ZnMg5Se4Te2 (P3m1)

ZnMg5Se4Te2 was derived from PbCd5Se4Te2 (P3m1; itself made from CdSe by substitution) by replacing Cd by Mg, then replacing Pb by Zn.

How was it computed?
VASP relaxed the cell in HSE06, with PBE PAW potentials (Mg, Zn, Se, Te_GW), a 450 eV cutoff, Gaussian smearing of 0.02 eV, 25% exact exchange screened at 0.2 1/Å, and energies, forces and stresses corrected to twice the k-points along each axis by r2SCAN's change. A copy was also relaxed with r2SCAN (VASP).

Computing times, on virtual CPUs of a shared Intel Xeon server
Method | k-points | One run
HSE06 (VASP) | 5×5×1 | not given
r2SCAN (VASP) | 7×7×1 | not given
mBJ (VASP) | 7×7×1 | not given
rSCAN (GPAW) | 7×7×1 | 4.2 min on 2 CPUs
DD-RSH-CAM (VASP) | 4×4×1 | not given
One run is the wall time to compute the 12-atom cell from scratch, at fixed geometry with those k-points, plus any analysis of its bands, orbitals and charges, which differs between methods. One run of DD-RSH-CAM (VASP) leaves out the run for its permittivity. Semilocal runs correct the energies, forces and stresses of HSE06 (VASP) for a coarse k-mesh, and a single run's time leaves them out.

Spin-orbit coupling is left out of the properties listed below, though the crystal holds Te.

Where are the atoms?
The crystal is trigonal (P3m1). Its primitive cell in POSCAR format:
ZnMg5Se4Te2
1.0
4.2924 0 0
-2.1462 3.7173 0
0 0 21.0452
Se Mg Te Zn
4 5 2 1
Direct
0.6667 0.3333 0.2846
0.3333 0.6667 0.125
0.6667 0.3333 0.6304
0.6667 0.3333 0.9654
0.6667 0.3333 0.1624
0.3333 0.6667 0.3216
0.6667 0.3333 0.5077
0.6667 0.3333 0.8432
0.3333 0.6667 0.0029
0.3333 0.6667 0.4543
0.3333 0.6667 0.7904
0.3333 0.6667 0.6638

What does the calculation predict?
Band gap (eV): HSE06 gives 1.77, r2SCAN gives 1.35
Formation energy (eV/atom): HSE06 gives −1.168, r2SCAN gives −1.194
Volume per atom (Å³): HSE06 gives 27.98, r2SCAN gives 27.91

In HSE06 the gap is direct; the valence edge is mainly Te p; the conduction edge is mainly Zn s and Se s. LDA in the program GPAW disagrees on the band gap, giving 0.68 eV. PBEsol in the program VASP disagrees on the band gap, giving 0.76 eV.

What is known of its stability?
At 0 K, the machine-learned potential PET-OMat-S finds no imaginary vibration in a supercell of 48 atoms.